Relaxed structures: Sc3PS7

In Sc3PS7 at 4 GPa, every S atom was replaced by Se or Te. Each began in the structure of Sc3PS7, and the atoms and the lattice relaxed at 4 GPa within its symmetry.

Sc3PS7 (R3m), at 4 GPa, relaxed in PBE (VASP):
{"group": "R3m", "cell": {"a": 9.343, "c": 9.614}, "sites": [["P", "3a", 0, 0, 0.1022], ["S", "3a", 0, 0, 0.8825], ["S", "9b", 0.0841, 0.5421, 0.2921], ["S", "9b", 0.088, 0.544, 0.8219], ["Sc", "9b", 0.1894, 0.3789, 0.4017]]}

Sc3PSe7 (R3m), at 4 GPa, relaxed in PBE (VASP):
{"group": "R3m", "cell": {"a": 9.134, "c": 10.878}, "sites": [["P", "3a", 0, 0, 0.0786], ["Sc", "9b", 0.178, 0.3561, 0.4128], ["Se", "3a", 0, 0, 0.8667], ["Se", "9b", 0.0611, 0.5305, 0.8171], ["Se", "9b", 0.0786, 0.5393, 0.2988]]}

Sc3PTe7 (R3m), at 4 GPa, relaxed in PBE (VASP):
{"group": "R3m", "cell": {"a": 9.304, "c": 12.713}, "sites": [["P", "3a", 0, 0, 0.0571], ["Sc", "9b", 0.1701, 0.3402, 0.4207], ["Te", "3a", 0, 0, 0.8498], ["Te", "9b", 0.0483, 0.5241, 0.8175], ["Te", "9b", 0.0642, 0.5321, 0.3033]]}
